Crystal record: HfTaW4N6 (P3m1)

HfTaW4N6 was modelled from HfTaMo4N6 (P3m1; itself made from MoN by substitution) by replacing Mo by W.

PBE: plane-wave DFT, gave the structure
SevenNet-l3i5: machine-learned potential, relaxed for itself

Computing times, on virtual CPUs of a shared Intel Xeon (Granite Rapids) server
Method | k-points | One run
PBE | 12×12×2 | 80 s on 1 CPU
r2SCAN | 12×12×2 | 60 s on 1 CPU
SevenNet-l3i5 | n/a | 1 s on 1 CPU
One run is the wall time to compute the 12-atom cell from scratch, at fixed geometry with those k-points, plus any analysis of its bands, orbitals and charges, which differs between methods.

A machine-learned potential finds that this structure, once disturbed, distorts and gains at least 9 meV per atom. The density of states is a broadened average over interpolated bands, and can be 20% or more from the value at the Fermi level itself.

Trigonal, P3m1 (No. 156), with a = 2.893 Å, c = 17.519 Å
N 1c (2/3, 1/3, 0.0826), 1b (1/3, 2/3, 0.2461), 1c (2/3, 1/3, 0.4091), 1b (1/3, 2/3, 0.5880), 1c (2/3, 1/3, 0.7557), 1b (1/3, 2/3, 0.9189)
W 1a (0, 0, 0.0007), 1a (0, 0, 0.1647), 1a (0, 0, 0.3292), 1a (0, 0, 0.8369)
Hf 1a (0, 0, 0.4988)
Ta 1a (0, 0, 0.6693)

Property | Method and value
Formation energy (eV/atom) | PBE gives −0.460, SevenNet-l3i5 gives −0.524
Volume per atom (Å³) | PBE gives 10.59, SevenNet-l3i5 gives 10.58
Bulk modulus (GPa) | SevenNet-l3i5 gives 306
Density of states within 0.4 eV of E_F (states/eV per atom) | PBE gives 0.37

It has no band gap in PBE.

At 0 K, SevenNet-l3i5 finds it unstable, with imaginary vibration in a supercell of 48 atoms (down to 126i cm⁻¹).